Computed properties of Sc3In2Se6 (C2/m)

The starting structure is a calculated one from the Alexandria database (agm005600960).

r2SCAN: meta-GGA DFT (our DFT code), gave the structure
PBEsol: plane-wave DFT (our DFT code), relaxed for itself
SevenNet-0: machine-learned potential, relaxed for itself

Computing times, on virtual CPUs of a shared AMD EPYC server
Method | k-points | One run
r2SCAN (our DFT code) | 6×6×5 | 1.7 min on 1 CPU
r2SCAN (GPAW) | 6×6×5 | not given
PBEsol (our DFT code) | 6×6×5 | 65 s on 1 CPU
r2SCAN+SOC (our DFT code) | 6×6×5 | 89 s on 4 CPUs
HSE06 (our DFT code) | 6×6×5 | 78 s on 12 CPUs
HSEsol (our DFT code) | 6×6×5 | 67 s on 12 CPUs
SevenNet-0 | n/a | under 1 s on 1 CPU
One run is the wall time to compute the 11-atom cell from scratch, at fixed geometry with those k-points, plus any analysis of its bands, orbitals and charges, which differs between methods.

The density of states is a broadened average over interpolated bands, and can be 20% or more from the value at the Fermi level itself.

The crystal is monoclinic (C2/m). Its primitive cell in extended XYZ format, in Å:
11
Lattice="3.3818 -5.8532 -0.0036 3.3818 5.8532 -0.0036 -2.2612 0 7.1436" pbc="T T T"
Sc 0 0 0
Sc 3.382 -1.964 -0.004
Sc 3.382 1.964 -0.004
Se -0.035 0 5.638
Se 4.537 0 1.498
Se 1.115 1.972 1.53
Se 3.387 -1.972 5.606
Se 3.387 1.972 5.606
Se 1.115 -1.972 1.53
In 2.251 -3.905 3.568
In 2.251 3.905 3.568

Property | r2SCAN | PBEsol | SevenNet-0
Formation energy (eV/atom) | −1.465 | −1.268 | −1.293
Volume per atom (Å³) | 25.70 | 24.71 | 26.91
Bulk modulus (GPa) | n/a | 44 | 29
Density of states within 0.4 eV of E_F (states/eV per atom) | 0.25 | 0.25 | n/a
Shear modulus (GPa) | n/a | 28 | 15
Debye temperature from elasticity (K) | n/a | 266 | 199
Highest phonon at Γ (cm⁻¹) | n/a | 283 | 221

It has no band gap in r2SCAN, and the states at the Fermi level are mainly In s, Se p and Sc d. It has none in HSE06 or HSEsol either.

At 0 K, PBEsol finds no imaginary vibration at the zone centre.